Tetragonal CrCo2NiN from first principles

CrCo2NiN was derived from FeCo2PdN (P4/mmm) by replacing Fe by Cr, then replacing Pd by Ni.

How was it computed?
PBEsol: plane-wave DFT (VASP), gave the structure
SevenNet-l3i5: machine-learned potential, relaxed for itself

Computing times, on virtual CPUs of a shared Intel Xeon server
Method | k-points | One run
PBEsol (VASP) | 10×10×10 | not given
r2SCAN (VASP) | 10×10×10 | not given
SevenNet-l3i5 | n/a | under 1 s on 1 CPU
PBEsol+DMFT (w2dynamics) | 16×16×16 | 17 min on 8 CPUs
One run is the wall time to compute the 5-atom cell from scratch, at fixed geometry with those k-points, plus any analysis of its bands, orbitals and charges, which differs between methods. DMFT's k-points and times are for primitive cells, which can have fewer atoms, and one run covers its bands and all the iterations of its loop.

The anisotropy is the energy with the spins across an axis, as a mean over such directions, less that with them along it. Here that axis is the crystal's main axis of symmetry. It is the spin-orbit part alone, with no dipolar or shape energy, for a perfectly ordered crystal at 0 K, from the magnetic force theorem on a finer k-mesh than the one listed (in the first method, 18×18×17). In tests on 17 metals, PBEsol gave the measured sign for 16, but came within a factor of two for only 10. Bulk CrCo2NiN was computed with parallel spins. At its relaxed geometry under PBEsol, the lower of two antiparallel starts ends about 30 meV per magnetic atom higher, and no other order was tried.

Where are the atoms?
The crystal is tetragonal (P4/mmm). Its primitive cell in fractional coordinates:
a, b, c = 3.666, 3.666, 3.729 Å; α, β, γ = 90°, 90°, 90°
N 0 0 0.5
Cr 0 0 0
Co 0 0.5 0.5
Co 0.5 0 0.5
Ni 0.5 0.5 0

What does the calculation predict?
Property | PBEsol | SevenNet-l3i5
Formation energy (eV/atom) | −0.101 | −0.080
Spin moment per atom (μB) | 0.83 | n/a
Volume per atom (Å³) | 10.02 | 10.26
Magnetocrystalline anisotropy (positive for an easy axis), in meV/atom | −0.053 | n/a

It has no band gap in PBEsol, and the states at the Fermi level are mainly Co d, Cr d and Ni d. r2SCAN in the program VASP disagrees on the spin moment per atom, giving 1.17 μB. The hybrid HSE06 in the program VASP has no result, as it failed a test of convergence. Dynamical mean-field theory (PBEsol+DMFT in w2dynamics; U = 8.1 eV and J = 0.88 eV on Co d; U = 5.7 eV and J = 0.7 eV on Cr d; U = 8.9 eV and J = 0.93 eV on Ni d; a static U of 6 eV on N p) describes the paramagnet at 600 K. Such results depend on U and J, and some true Mott insulators stay metals. The paramagnet is a metal whose quasiparticles are damped, so its mass enhancement is rough. It has a mass enhancement of 2.3 and unscreened d moments of up to 1.4 μB.

What is known of its stability?
At 0 K, PBEsol finds no imaginary vibration at the zone centre, though SevenNet-l3i5 finds it unstable, with imaginary vibration in a supercell of 40 atoms (down to 212i cm⁻¹).